Relaxed structures: Y2C

Films of Y2C with (11-20) faces were cut to different thicknesses. Each has the bulk's composition, and bare surfaces. The in-plane lattice was held at the bulk's, and all atoms relaxed.

The (11-20) surface of Y2C (R-3m), 5.3 Å film, relaxed in r2SCAN (VASP):
9
Lattice="6.4718 -0.0197 0 -2.0054 5.9385 0 0 0 16.5607" pbc="T T F"
Y 0.747 1.538 6.477
Y 3.72 4.381 6.477
C -1.003 2.969 6.715
C 0 0 8.28
Y 4.449 1.538 8.28
Y 0.018 4.381 8.28
C -1.003 2.969 9.845
Y 0.747 1.538 10.083
Y 3.72 4.381 10.083

The (11-20) surface of Y2C (R-3m), 5.3 Å film, relaxed in PBEsol (Quantum ESPRESSO):
9
Lattice="6.4213 -0.0009 0 -1.9728 5.8419 0 0 0 16.5607" pbc="T T F"
Y 0.771 1.503 6.52
Y 3.677 4.338 6.52
C -0.986 2.921 6.727
C 0 0 8.28
Y 4.405 1.534 8.28
Y 0.044 4.307 8.28
C -0.986 2.921 9.834
Y 0.771 1.503 10.041
Y 3.677 4.338 10.041

The (11-20) surface of Y2C (R-3m), 5.3 Å film, relaxed in LDA (CP2K):
9
Lattice="6.3568 0.004 0 -1.9486 5.7702 0 0 0 16.5607" pbc="T T F"
Y 0.767 1.478 6.544
Y 3.641 4.296 6.544
C -0.974 2.885 6.752
C 0 0 8.28
Y 4.351 1.521 8.28
Y 0.057 4.253 8.28
C -0.974 2.885 9.809
Y 0.767 1.478 10.016
Y 3.641 4.296 10.016

The (11-20) surface of Y2C (R-3m), 7.1 Å film, relaxed in r2SCAN (VASP):
12
Lattice="6.4718 -0.0197 0 -2.0054 5.9385 0 0 0 18.3411" pbc="T T F"
Y 0.744 1.586 6.466
Y 3.722 4.333 6.466
C -1.003 2.969 6.954
C 0 0 8.001
Y 4.494 1.44 8.358
Y -0.028 4.478 8.358
Y 0.975 1.509 9.983
Y 3.491 4.41 9.983
C -1.003 2.969 10.34
C 0 0 11.387
Y 4.725 1.364 11.875
Y -0.258 4.555 11.875

The (11-20) surface of Y2C (R-3m), 7.1 Å film, relaxed in PBEsol (Quantum ESPRESSO):
12
Lattice="6.4213 -0.0009 0 -1.9728 5.8419 0 0 0 18.3411" pbc="T T F"
Y 0.769 1.541 6.52
Y 3.679 4.3 6.52
C -0.986 2.921 6.937
C 0 0 8.054
Y 4.45 1.457 8.373
Y -0.002 4.384 8.373
Y 0.985 1.463 9.968
Y 3.464 4.378 9.968
C -0.986 2.921 10.288
C 0 0 11.404
Y 4.666 1.38 11.821
Y -0.217 4.461 11.821

The (11-20) surface of Y2C (R-3m), 7.1 Å film, relaxed in LDA (CP2K):
12
Lattice="6.3568 0.004 0 -1.9486 5.7702 0 0 0 18.3411" pbc="T T F"
Y 0.769 1.516 6.558
Y 3.639 4.259 6.558
C -0.974 2.885 6.954
C 0 0 8.079
Y 4.399 1.451 8.387
Y 0.01 4.323 8.387
Y 0.984 1.438 9.954
Y 3.424 4.336 9.954
C -0.974 2.885 10.262
C 0 0 11.387
Y 4.614 1.373 11.784
Y -0.206 4.401 11.784

The (11-20) surface of Y2C (R-3m), 8.9 Å film, relaxed in r2SCAN (VASP):
15
Lattice="6.4718 -0.0197 0 -2.0054 5.9385 0 0 0 20.1215" pbc="T T F"
Y 0.751 1.535 6.46
Y 3.716 4.384 6.46
C -1.003 2.969 6.77
C 0 0 8.115
Y 4.47 1.528 8.289
Y -0.004 4.391 8.289
Y 0.925 1.423 10.061
C -1.003 2.969 10.061
Y 3.541 4.496 10.061
Y 4.47 1.528 11.833
Y -0.004 4.391 11.833
C 0 0 12.007
C -1.003 2.969 13.352
Y 0.751 1.535 13.661
Y 3.716 4.384 13.661

The (11-20) surface of Y2C (R-3m), 8.9 Å film, relaxed in PBEsol (Quantum ESPRESSO):
15
Lattice="6.4213 -0.0009 0 -1.9728 5.8419 0 0 0 20.1215" pbc="T T F"
Y 0.784 1.505 6.543
Y 3.664 4.336 6.543
C -0.986 2.921 6.781
C 0 0 8.148
Y 4.445 1.521 8.322
Y 0.004 4.32 8.322
Y 0.935 1.393 10.061
C -0.986 2.921 10.061
Y 3.513 4.448 10.061
Y 4.445 1.521 11.799
Y 0.004 4.32 11.799
C 0 0 11.973
C -0.986 2.921 13.341
Y 0.784 1.505 13.579
Y 3.664 4.336 13.579

The (11-20) surface of Y2C (R-3m), 8.9 Å film, relaxed in LDA (CP2K):
15
Lattice="6.3568 0.004 0 -1.9486 5.7702 0 0 0 20.1215" pbc="T T F"
Y 0.782 1.485 6.591
Y 3.626 4.289 6.591
C -0.974 2.885 6.824
C 0 0 8.177
Y 4.397 1.505 8.349
Y 0.011 4.269 8.349
Y 0.935 1.376 10.061
C -0.974 2.885 10.061
Y 3.473 4.398 10.061
Y 4.397 1.505 11.773
Y 0.011 4.269 11.773
C 0 0 11.945
C -0.974 2.885 13.297
Y 0.782 1.485 13.53
Y 3.626 4.289 13.53

The (11-20) surface of Y2C (R-3m), 10.7 Å film, relaxed in r2SCAN (VASP):
18
Lattice="6.4718 -0.0197 0 -2.0054 5.9385 0 0 0 21.9018" pbc="T T F"
Y 0.757 1.553 6.461
Y 3.709 4.366 6.461
C -1.003 2.969 6.814
C 0 0 8.058
Y 4.48 1.505 8.299
Y -0.013 4.414 8.299
Y 0.942 1.433 10.026
Y 3.524 4.486 10.026
C -1.003 2.969 10.161
C 0 0 11.74
Y 4.527 1.516 11.876
Y -0.061 4.402 11.876
Y 0.989 1.445 13.603
Y 3.477 4.474 13.603
C -1.003 2.969 13.844
C 0 0 15.088
Y 4.712 1.396 15.44
Y -0.245 4.522 15.44

The (11-20) surface of Y2C (R-3m), 10.7 Å film, relaxed in PBEsol (Quantum ESPRESSO):
18
Lattice="6.4213 -0.0009 0 -1.9728 5.8419 0 0 0 21.9018" pbc="T T F"
Y 0.778 1.517 6.538
Y 3.671 4.324 6.538
C -0.986 2.921 6.828
C 0 0 8.114
Y 4.452 1.508 8.349
Y -0.003 4.333 8.349
Y 0.945 1.405 10.043
Y 3.503 4.436 10.043
C -0.986 2.921 10.136
C 0 0 11.766
Y 4.49 1.515 11.859
Y -0.041 4.326 11.859
Y 0.983 1.412 13.553
Y 3.465 4.429 13.553
C -0.986 2.921 13.788
C 0 0 15.074
Y 4.657 1.403 15.364
Y -0.208 4.438 15.364

The (11-20) surface of Y2C (R-3m), 10.7 Å film, relaxed in LDA (CP2K):
18
Lattice="6.3568 0.004 0 -1.9486 5.7702 0 0 0 21.9018" pbc="T T F"
Y 0.775 1.496 6.593
Y 3.633 4.278 6.593
C -0.974 2.885 6.882
C 0 0 8.152
Y 4.403 1.493 8.387
Y 0.005 4.282 8.387
Y 0.942 1.39 10.053
C -0.974 2.885 10.143
Y 3.467 4.384 10.053
C 0 0 11.759
Y 4.441 1.499 11.848
Y -0.033 4.275 11.848
Y 0.979 1.396 13.515
Y 3.429 4.378 13.515
C -0.974 2.885 13.749
C 0 0 15.02
Y 4.608 1.393 15.309
Y -0.199 4.381 15.309
